Computed properties of Pb2SnHgTe4 (Imm2)

Pb2SnHgTe4 was modelled from Pb2SnHgTe4 (P4mm; itself made from PbTe by substitution) by rearranging the Hg and Pb atoms into a pattern of space group Imm2.

PBEsol: plane-wave DFT, gave the structure
MACE-MPA-0: machine-learned potential, relaxed for itself
r2SCAN: meta-GGA DFT, at the PBEsol geometry

Computing times, on virtual CPUs of a shared Intel Xeon (Granite Rapids) server
Method | k-points | One run
PBEsol | 5×5×5 | 5.1 min on 2 CPUs
r2SCAN | 5×5×5 | 4 min on 2 CPUs
MACE-MPA-0 | n/a | under 1 s on 1 CPU
One run is the wall time to compute the 16-atom cell from scratch, at fixed geometry with those k-points, plus any analysis of its bands, orbitals and charges, which differs between methods.

A machine-learned potential finds that this structure, once disturbed, distorts and gains at least 9 meV per atom. The density of states is a broadened average over interpolated bands, and can be 20% or more from the value at the Fermi level itself. The orbitals' densities at the program's own Fermi level add up to more than the PBEsol density of states. Two such values in three are over 10% too low, and some by half.

The crystal is orthorhombic (Imm2). Its primitive cell in fractional coordinates:
a, b, c = 6.298, 6.296, 13.362 Å; α, β, γ = 103.63°, 103.63°, 90°
Sn 0.3756 0.3756 0.7513
Sn 0.8805 0.8805 0.761
Te 0.0035 0.0035 0.0069
Te 0.4994 0.4994 0.9987
Te 0.1227 0.6227 0.2455
Te 0.6291 0.1291 0.2583
Te 0.251 0.251 0.5021
Te 0.7563 0.7563 0.5127
Te 0.3762 0.8762 0.7523
Te 0.8823 0.3823 0.7645
Hg 0.004 0.504 0.008
Hg 0.1253 0.1253 0.2506
Pb 0.504 0.004 0.0079
Pb 0.626 0.626 0.252
Pb 0.2491 0.7491 0.4982
Pb 0.7553 0.2553 0.5106

Property | PBEsol | MACE-MPA-0 | r2SCAN
Formation energy (eV/atom) | −0.250 | −0.290 | n/a
Volume per atom (Å³) | 31.22 | 33.33 | n/a
Density of states within 0.4 eV of E_F (states/eV per atom) | 0.26 | n/a | 0.22

It has no band gap in PBEsol.

At 0 K, MACE-MPA-0 finds it unstable, with imaginary vibration at the zone centre (down to 31i cm⁻¹).